Relaxed structures: ZrMoN2

Shear strain was applied to ZrMoN2 between [0001] and [11-20]. The strain is the decrease of the right angle between them, in hundredths of a radian. Indices refer to the conventional cell of the ordered crystal (R-3m). On the cubic axes of the simpler crystal in which Zr and Mo aren't told apart, [0001] is of the type <111> and [11-20] is of the type <110>. Only the atoms relaxed in the strained cells.

ZrMoN2 (R-3m), +2.25% shear strain between [0001] and [11-20], relaxed in PBE (VASP):
{"group": "P-1", "cell": {"a": 3.197, "b": 3.197, "c": 5.31, "alpha": 89.39, "beta": 73.12, "gamma": 60.0}, "sites": [["Mo", "1g", 0, 0.5, 0.5], ["N", "2i", 0.4994, 0.7497, 0.2524], ["Zr", "1a", 0, 0, 0]]}

ZrMoN2 (R-3m), +4.5% shear strain between [0001] and [11-20], relaxed in PBE (VASP):
{"group": "P-1", "cell": {"a": 3.197, "b": 3.197, "c": 5.277, "alpha": 88.78, "beta": 73.64, "gamma": 60.01}, "sites": [["Mo", "1g", 0, 0.5, 0.5], ["N", "2i", 0.4997, 0.2513, 0.7475], ["Zr", "1a", 0, 0, 0]]}

ZrMoN2 (R-3m), +6.75% shear strain between [0001] and [11-20], relaxed in PBE (VASP):
{"group": "P-1", "cell": {"a": 3.198, "b": 3.198, "c": 5.245, "alpha": 88.16, "beta": 74.18, "gamma": 60.03}, "sites": [["Mo", "1g", 0, 0.5, 0.5], ["N", "2i", 0.4988, 0.2525, 0.7474], ["Zr", "1a", 0, 0, 0]]}
